Relaxed structures: TaNi7

In TaNi7, every Ni atom was replaced by Fe, Ru or Pd. Each began in the structure of TaNi7, and the atoms and the lattice relaxed within its symmetry.

TaNi7 (Fm-3m), spin-polarized, relaxed in r2SCAN (VASP):
{"group": "Fm-3m", "cell": {"a": 7.133}, "sites": [["Ni", "4b", 0, 0, 0.5], ["Ni", "24d", 0, 0.25, 0.25], ["Ta", "4a", 0, 0, 0]]}

TaNi7 (Fm-3m), spin-polarized, relaxed in mBEEF (VASP):
{"group": "Fm-3m", "cell": {"a": 7.095}, "sites": [["Ni", "4b", 0, 0, 0.5], ["Ni", "24d", 0, 0.25, 0.25], ["Ta", "4a", 0, 0, 0]]}

TaRu7 (Fm-3m), relaxed in PBEsol (GPAW):
{"group": "Fm-3m", "cell": {"a": 7.622}, "sites": [["Ru", "4b", 0, 0, 0.5], ["Ru", "24d", 0, 0.25, 0.25], ["Ta", "4a", 0, 0, 0]]}

TaRu7 (Fm-3m), relaxed in mBEEF (VASP):
{"group": "Fm-3m", "cell": {"a": 7.601}, "sites": [["Ru", "4b", 0, 0, 0.5], ["Ru", "24d", 0, 0.25, 0.25], ["Ta", "4a", 0, 0, 0]]}

TaPd7 (Fm-3m), relaxed in PBEsol (GPAW):
{"group": "Fm-3m", "cell": {"a": 7.795}, "sites": [["Pd", "4b", 0, 0, 0.5], ["Pd", "24d", 0, 0.25, 0.25], ["Ta", "4a", 0, 0, 0]]}

TaPd7 (Fm-3m), relaxed in mBEEF (VASP):
{"group": "Fm-3m", "cell": {"a": 7.795}, "sites": [["Pd", "4b", 0, 0, 0.5], ["Pd", "24d", 0, 0.25, 0.25], ["Ta", "4a", 0, 0, 0]]}
